Cubic V2Fe21P6 from first principles

The starting structure is that of Nb2Co21B6 (Fm-3m), with Nb replaced by V, Co replaced by Fe, and B replaced by P.

Method
VASP relaxed the atoms and the lattice in PBE, with PBE PAW potentials (P, V_pv, Fe_pv), a 520 eV cutoff, Gaussian smearing of 0.1 eV and 4×4×4 k-points along the computed cell's own vectors. The spins are collinear and spin–orbit coupling is left out, so no moment has an orbital part. An atom's moment is the part within a sphere round it, so the atoms' moments needn't add up to the cell's. In a test, such moments on V to Ni lay typically 0.2 to 0.4 μB from measured ordered moments.

Computing times, on virtual CPUs of a shared Intel Xeon server
Method | k-points | Work | Runs | Total CPU time
PBE (VASP) | 4×4×4 | 1 cell of 29 atoms, relaxed | 2 | 80 min
A total includes any relaxation, mostly from another method's geometry, and further runs for band edges, spin states, other properties or references, whose cells and meshes can differ.

The PBE formation energy is against the pure elements, each relaxed by the same method, and has no fitted corrections. In a test on known compounds, such values lay typically 0.05 eV per atom from measured enthalpies, and over 0.18 in one case of ten. It doesn't show whether the crystal is stable against other compounds.

Structure
The crystal is cubic (Fm-3m). Its 29-atom cell in POSCAR format:
V2Fe21P6
1.0
0 5.5123 5.5123
5.5123 0 5.5123
5.5123 5.5123 0
P V Fe
6 2 21
Direct
0.72 0.72 0.28
0.28 0.72 0.28
0.72 0.28 0.28
0.28 0.28 0.72
0.72 0.28 0.72
0.28 0.72 0.72
0.75 0.75 0.75
0.25 0.25 0.25
0 0 0
0.6257 0.6257 0.123
0.6257 0.123 0.6257
0.123 0.6257 0.6257
0.6257 0.6257 0.6257
0.3743 0.3743 0.877
0.3743 0.877 0.3743
0.877 0.3743 0.3743
0.3743 0.3743 0.3743
0 0 0.3445
0.6555 0 0.3445
0 0.6555 0.3445
0.6555 0.3445 0
0 0.3445 0
0 0.3445 0.6555
0.3445 0.6555 0
0.3445 0 0.6555
0.3445 0 0
0 0 0.6555
0 0.6555 0
0.6555 0 0

Spin moments in μB, in the same order of atoms:
PBE: −0.07 −0.07 −0.07 −0.07 −0.07 −0.07 −0.95 −0.95 2.95 1.06 1.06 1.06 1.06 1.06 1.06 1.06 1.06 2.15 2.15 2.15 2.15 2.15 2.15 2.15 2.15 2.15 2.15 2.15 2.15

Results
Net spin moment of the 29-atom cell: PBE gives 33.72 μB
Formation energy: PBE gives −0.313 eV/atom
Volume: PBE gives 11.55 Å³ per atom

In PBE the state given has antiparallel spins that don't cancel, and no gap or one of under 0.1 eV. Its spins started with sizes of 2.5 μB on V and 3 μB on Fe. The crystal was relaxed from a start with parallel spins. No other order was tried, so the true one is left open. The relaxation kept the symmetry of the atoms and their starting spins. Any distortions of under 0.02 Å were then averaged out.